Relaxed structures: Pb2SeTe

Biaxial strain was applied to Pb2SeTe in the (0001) plane. Positive strain is tensile. Indices refer to the conventional cell of the ordered crystal (R-3m). On the cubic axes of the simpler crystal in which Se and Te aren't told apart, (0001) is of the type {111}. The atoms and the rest of the lattice relaxed, so that the only stress is the imposed one.

Pb2SeTe (R-3m), relaxed in r2SCAN (our DFT code):
{"group": "R-3m", "cell": {"a": 4.495, "c": 43.993}, "sites": [["Pb", "3a", 0, 0, 0], ["Pb", "3b", 0, 0, 0.5], ["Pb", "6c", 0, 0, 0.2448], ["Se", "6c", 0, 0, 0.1275], ["Te", "6c", 0, 0, 0.3775]]}

Pb2SeTe (R-3m), relaxed in HSE06 (our DFT code):
{"group": "R-3m", "cell": {"a": 4.484, "c": 43.952}, "sites": [["Pb", "3a", 0, 0, 0], ["Pb", "3b", 0, 0, 0.5], ["Pb", "6c", 0, 0, 0.2449], ["Se", "6c", 0, 0, 0.1274], ["Te", "6c", 0, 0, 0.3774]]}

Pb2SeTe (R-3m), relaxed in HISS+SOC (our DFT code):
{"group": "R-3m", "cell": {"a": 4.462, "c": 43.688}, "sites": [["Pb", "3a", 0, 0, 0], ["Pb", "3b", 0, 0, 0.5], ["Pb", "6c", 0, 0, 0.2448], ["Se", "6c", 0, 0, 0.1274], ["Te", "6c", 0, 0, 0.3775]]}

Pb2SeTe (R-3m), relaxed in optB88-vdW (CP2K):
{"group": "R-3m", "cell": {"a": 4.573, "c": 44.818}, "sites": [["Pb", "3a", 0, 0, 0], ["Pb", "3b", 0, 0, 0.5], ["Pb", "6c", 0, 0, 0.2448], ["Se", "6c", 0, 0, 0.1275], ["Te", "6c", 0, 0, 0.3775]]}

Pb2SeTe (R-3m), -3% biaxial strain in the (0001) plane, relaxed in r2SCAN (our DFT code):
{"group": "R-3m", "cell": {"a": 4.36, "c": 45.367}, "sites": [["Pb", "3a", 0, 0, 0], ["Pb", "3b", 0, 0, 0.5], ["Pb", "6c", 0, 0, 0.245], ["Se", "6c", 0, 0, 0.1274], ["Te", "6c", 0, 0, 0.3775]]}

Pb2SeTe (R-3m), -3% biaxial strain in the (0001) plane, relaxed in PBEsol (our DFT code):
{"group": "R-3m", "cell": {"a": 4.301, "c": 44.851}, "sites": [["Pb", "3a", 0, 0, 0], ["Pb", "3b", 0, 0, 0.5], ["Pb", "6c", 0, 0, 0.2449], ["Se", "6c", 0, 0, 0.1274], ["Te", "6c", 0, 0, 0.3775]]}

Pb2SeTe (R-3m), -3% biaxial strain in the (0001) plane, relaxed in HSE06 (our DFT code):
{"group": "R-3m", "cell": {"a": 4.349, "c": 45.282}, "sites": [["Pb", "3a", 0, 0, 0], ["Pb", "3b", 0, 0, 0.5], ["Pb", "6c", 0, 0, 0.2451], ["Se", "6c", 0, 0, 0.1273], ["Te", "6c", 0, 0, 0.3774]]}

Pb2SeTe (R-3m), -3% biaxial strain in the (0001) plane, relaxed in HISS+SOC (our DFT code):
{"group": "R-3m", "cell": {"a": 4.328, "c": 45.136}, "sites": [["Pb", "3a", 0, 0, 0], ["Pb", "3b", 0, 0, 0.5], ["Pb", "6c", 0, 0, 0.2451], ["Se", "6c", 0, 0, 0.1274], ["Te", "6c", 0, 0, 0.3774]]}

Pb2SeTe (R-3m), -3% biaxial strain in the (0001) plane, relaxed in optB88-vdW (CP2K):
{"group": "R-3m", "cell": {"a": 4.436, "c": 46.167}, "sites": [["Pb", "3a", 0, 0, 0], ["Pb", "3b", 0, 0, 0.5], ["Pb", "6c", 0, 0, 0.2449], ["Se", "6c", 0, 0, 0.1274], ["Te", "6c", 0, 0, 0.3775]]}

Pb2SeTe (R-3m), -1.5% biaxial strain in the (0001) plane, relaxed in r2SCAN (our DFT code):
{"group": "R-3m", "cell": {"a": 4.427, "c": 44.681}, "sites": [["Pb", "3a", 0, 0, 0], ["Pb", "3b", 0, 0, 0.5], ["Pb", "6c", 0, 0, 0.2449], ["Se", "6c", 0, 0, 0.1274], ["Te", "6c", 0, 0, 0.3775]]}

Pb2SeTe (R-3m), -1.5% biaxial strain in the (0001) plane, relaxed in PBEsol (our DFT code):
{"group": "R-3m", "cell": {"a": 4.368, "c": 44.137}, "sites": [["Pb", "3a", 0, 0, 0], ["Pb", "3b", 0, 0, 0.5], ["Pb", "6c", 0, 0, 0.2448], ["Se", "6c", 0, 0, 0.1274], ["Te", "6c", 0, 0, 0.3775]]}

Pb2SeTe (R-3m), -1.5% biaxial strain in the (0001) plane, relaxed in HSE06 (our DFT code):
{"group": "R-3m", "cell": {"a": 4.416, "c": 44.616}, "sites": [["Pb", "3a", 0, 0, 0], ["Pb", "3b", 0, 0, 0.5], ["Pb", "6c", 0, 0, 0.245], ["Se", "6c", 0, 0, 0.1273], ["Te", "6c", 0, 0, 0.3774]]}

Pb2SeTe (R-3m), -1.5% biaxial strain in the (0001) plane, relaxed in HISS+SOC (our DFT code):
{"group": "R-3m", "cell": {"a": 4.395, "c": 44.382}, "sites": [["Pb", "3a", 0, 0, 0], ["Pb", "3b", 0, 0, 0.5], ["Pb", "6c", 0, 0, 0.2449], ["Se", "6c", 0, 0, 0.1274], ["Te", "6c", 0, 0, 0.3774]]}

Pb2SeTe (R-3m), -1.5% biaxial strain in the (0001) plane, relaxed in optB88-vdW (CP2K):
{"group": "R-3m", "cell": {"a": 4.504, "c": 45.491}, "sites": [["Pb", "3a", 0, 0, 0], ["Pb", "3b", 0, 0, 0.5], ["Pb", "6c", 0, 0, 0.2449], ["Se", "6c", 0, 0, 0.1274], ["Te", "6c", 0, 0, 0.3775]]}

Pb2SeTe (R-3m), +1.5% biaxial strain in the (0001) plane, relaxed in r2SCAN (our DFT code):
{"group": "R-3m", "cell": {"a": 4.562, "c": 43.31}, "sites": [["Pb", "3a", 0, 0, 0], ["Pb", "3b", 0, 0, 0.5], ["Pb", "6c", 0, 0, 0.2446], ["Se", "6c", 0, 0, 0.1275], ["Te", "6c", 0, 0, 0.3776]]}

Pb2SeTe (R-3m), +1.5% biaxial strain in the (0001) plane, relaxed in PBEsol (our DFT code):
{"group": "R-3m", "cell": {"a": 4.501, "c": 42.705}, "sites": [["Pb", "3a", 0, 0, 0], ["Pb", "3b", 0, 0, 0.5], ["Pb", "6c", 0, 0, 0.2445], ["Se", "6c", 0, 0, 0.1275], ["Te", "6c", 0, 0, 0.3776]]}

Pb2SeTe (R-3m), +1.5% biaxial strain in the (0001) plane, relaxed in HSE06 (our DFT code):
{"group": "R-3m", "cell": {"a": 4.551, "c": 43.286}, "sites": [["Pb", "3a", 0, 0, 0], ["Pb", "3b", 0, 0, 0.5], ["Pb", "6c", 0, 0, 0.2448], ["Se", "6c", 0, 0, 0.1274], ["Te", "6c", 0, 0, 0.3775]]}

Pb2SeTe (R-3m), +1.5% biaxial strain in the (0001) plane, relaxed in HISS+SOC (our DFT code):
{"group": "R-3m", "cell": {"a": 4.529, "c": 43.02}, "sites": [["Pb", "3a", 0, 0, 0], ["Pb", "3b", 0, 0, 0.5], ["Pb", "6c", 0, 0, 0.2448], ["Se", "6c", 0, 0, 0.1274], ["Te", "6c", 0, 0, 0.3775]]}

Pb2SeTe (R-3m), +1.5% biaxial strain in the (0001) plane, relaxed in optB88-vdW (CP2K):
{"group": "R-3m", "cell": {"a": 4.641, "c": 44.14}, "sites": [["Pb", "3a", 0, 0, 0], ["Pb", "3b", 0, 0, 0.5], ["Pb", "6c", 0, 0, 0.2447], ["Se", "6c", 0, 0, 0.1275], ["Te", "6c", 0, 0, 0.3776]]}

Pb2SeTe (R-3m), +3% biaxial strain in the (0001) plane, relaxed in r2SCAN (our DFT code):
{"group": "R-3m", "cell": {"a": 4.629, "c": 42.616}, "sites": [["Pb", "3a", 0, 0, 0], ["Pb", "3b", 0, 0, 0.5], ["Pb", "6c", 0, 0, 0.2445], ["Se", "6c", 0, 0, 0.1276], ["Te", "6c", 0, 0, 0.3776]]}

Pb2SeTe (R-3m), +3% biaxial strain in the (0001) plane, relaxed in PBEsol (our DFT code):
{"group": "R-3m", "cell": {"a": 4.567, "c": 41.976}, "sites": [["Pb", "3a", 0, 0, 0], ["Pb", "3b", 0, 0, 0.5], ["Pb", "6c", 0, 0, 0.2443], ["Se", "6c", 0, 0, 0.1276], ["Te", "6c", 0, 0, 0.3777]]}

Pb2SeTe (R-3m), +3% biaxial strain in the (0001) plane, relaxed in HSE06 (our DFT code):
{"group": "R-3m", "cell": {"a": 4.618, "c": 42.614}, "sites": [["Pb", "3a", 0, 0, 0], ["Pb", "3b", 0, 0, 0.5], ["Pb", "6c", 0, 0, 0.2447], ["Se", "6c", 0, 0, 0.1275], ["Te", "6c", 0, 0, 0.3775]]}

Pb2SeTe (R-3m), +3% biaxial strain in the (0001) plane, relaxed in HISS+SOC (our DFT code):
{"group": "R-3m", "cell": {"a": 4.596, "c": 42.22}, "sites": [["Pb", "3a", 0, 0, 0], ["Pb", "3b", 0, 0, 0.5], ["Pb", "6c", 0, 0, 0.2446], ["Se", "6c", 0, 0, 0.1275], ["Te", "6c", 0, 0, 0.3776]]}

Pb2SeTe (R-3m), +3% biaxial strain in the (0001) plane, relaxed in optB88-vdW (CP2K):
{"group": "R-3m", "cell": {"a": 4.71, "c": 43.455}, "sites": [["Pb", "3a", 0, 0, 0], ["Pb", "3b", 0, 0, 0.5], ["Pb", "6c", 0, 0, 0.2446], ["Se", "6c", 0, 0, 0.1275], ["Te", "6c", 0, 0, 0.3776]]}

Pb2SeTe (R-3m), +3% biaxial strain in the (0001) plane, other dimensions held, relaxed in r2SCAN (our DFT code):
{"group": "R-3m", "cell": {"a": 4.629, "c": 43.996}, "sites": [["Pb", "3a", 0, 0, 0], ["Pb", "3b", 0, 0, 0.5], ["Pb", "6c", 0, 0, 0.2448], ["Se", "6c", 0, 0, 0.1275], ["Te", "6c", 0, 0, 0.3775]]}

Pb2SeTe (R-3m), +3% biaxial strain in the (0001) plane, other dimensions held, relaxed in PBEsol (our DFT code):
{"group": "R-3m", "cell": {"a": 4.567, "c": 43.422}, "sites": [["Pb", "3a", 0, 0, 0], ["Pb", "3b", 0, 0, 0.5], ["Pb", "6c", 0, 0, 0.2446], ["Se", "6c", 0, 0, 0.1275], ["Te", "6c", 0, 0, 0.3775]]}

Pb2SeTe (R-3m), +3% biaxial strain in the (0001) plane, other dimensions held, relaxed in HSE06 (our DFT code):
{"group": "R-3m", "cell": {"a": 4.618, "c": 43.951}, "sites": [["Pb", "3a", 0, 0, 0], ["Pb", "3b", 0, 0, 0.5], ["Pb", "6c", 0, 0, 0.245], ["Se", "6c", 0, 0, 0.1273], ["Te", "6c", 0, 0, 0.3774]]}

Pb2SeTe (R-3m), +3% biaxial strain in the (0001) plane, other dimensions held, relaxed in HISS+SOC (our DFT code):
{"group": "R-3m", "cell": {"a": 4.596, "c": 43.682}, "sites": [["Pb", "3a", 0, 0, 0], ["Pb", "3b", 0, 0, 0.5], ["Pb", "6c", 0, 0, 0.2449], ["Se", "6c", 0, 0, 0.1274], ["Te", "6c", 0, 0, 0.3774]]}

Pb2SeTe (R-3m), +3% biaxial strain in the (0001) plane, other dimensions held, relaxed in optB88-vdW (CP2K):
{"group": "R-3m", "cell": {"a": 4.71, "c": 44.816}, "sites": [["Pb", "3a", 0, 0, 0], ["Pb", "3b", 0, 0, 0.5], ["Pb", "6c", 0, 0, 0.2448], ["Se", "6c", 0, 0, 0.1274], ["Te", "6c", 0, 0, 0.3775]]}
